Relaxed structures: Hf2Zr3O10

In Hf2Zr3O10, every Zr atom was replaced by Ti, Ge or Ta. Each began in the structure of Hf2Zr3O10, and the atoms and the lattice relaxed within its symmetry.

Hf2Zr3O10 (C2/m), relaxed in PBEsol (VASP):
{"group": "C2/m", "cell": {"a": 11.288, "b": 5.048, "c": 7.982, "beta": 135.0}, "sites": [["Hf", "4i", 0.1999, 0, 0.5995], ["O", "4h", 0, 0.2473, 0.5], ["O", "8j", 0.1014, 0.25, 0.3023], ["O", "8j", 0.2003, 0.2514, 0.1015], ["Zr", "2a", 0, 0, 0], ["Zr", "4i", 0.0996, 0.5, 0.7993]]}

Hf2Ta3O10 (C2/m), held on the lattice of Hf2Zr3O10, relaxed in PBEsol (VASP):
{"group": "C2/m", "cell": {"a": 11.288, "b": 5.048, "c": 7.982, "beta": 135.0}, "sites": [["Hf", "4i", 0.1989, 0, 0.6089], ["O", "4h", 0, 0.2547, 0.5], ["O", "8j", 0.1011, 0.2421, 0.303], ["O", "8j", 0.2011, 0.2406, 0.0945], ["Ta", "2a", 0, 0, 0], ["Ta", "4i", 0.0889, 0.5, 0.8086]]}
